Monoclinic NaBiTi2O6 from first principles

The starting structure is a calculated one from the Alexandria database (agm004974813).

Our DFT code relaxed the cell in HSE06, with our DFT code's soft PAW datasets, plane waves to 420 eV, Gaussian smearing of 0.02 eV. A copy was also relaxed with r2SCAN (our DFT code) and the machine-learned potential MACE-MPA-0.

Computing times, on virtual CPUs of a shared AMD EPYC server
Method | k-points | One run
HSE06 (our DFT code) | 3×3×4 | 87 s on 2 CPUs
r2SCAN (our DFT code) | 3×3×4 | 66 s on 1 CPU
LAK (VASP) | 3×3×4 | not given
HISS (our DFT code) | 2×2×3 | 1.8 min on 1 CPU
MACE-MPA-0 | n/a | under 1 s on 1 CPU
One run is the wall time to compute the 20-atom cell from scratch, at fixed geometry with those k-points, plus any analysis of its bands, orbitals and charges, which differs between methods. Semilocal runs correct the energies, forces and stresses of HISS (our DFT code) for a coarse k-mesh, and a single run's time leaves them out.

Spin-orbit coupling is left out of the properties listed below, though the crystal holds Bi.

Property | HSE06 | r2SCAN | MACE-MPA-0
Band gap (eV) | 4.66 | 3.60 | n/a
Formation energy (eV/atom) | −2.489 | −2.596 | −2.582
Volume per atom (Å³) | 15.83 | 15.52 | 16.19
Bulk modulus (GPa) | 42 | 51 | 51
Shear modulus (GPa) | 23 | 21 | 21

In HSE06 the gap is indirect.

A sample of this composition has been made, with a cell that fits R3c (Liu et al., 2015).

At 0 K, PBEsol in our DFT code finds no imaginary vibration at the zone centre. In HSE06 another structure, of space group P4mm, lies 20 meV/atom lower.

The crystal is monoclinic, C2/c (No. 15), with a = 11.136 Å, b = 9.943 Å, c = 6.148 Å, β = 111.5°. Its sites are O 8f (0.1133, 0.246, 0.163), 8f (0.3683, 0.118, 0.356), 8f (0.3454, 0.495, 0.049); Na 4e (0, 0.216, 3/4); Ti 8f (0.1995, 0.090, 0.236); Bi 4e (0, 0.390, 1/4). Na has 6 O at 2.40 to 2.71 Å; Ti has 4 O at 1.77 to 1.84 Å; Bi has 4 O at 2.10 to 2.33 Å.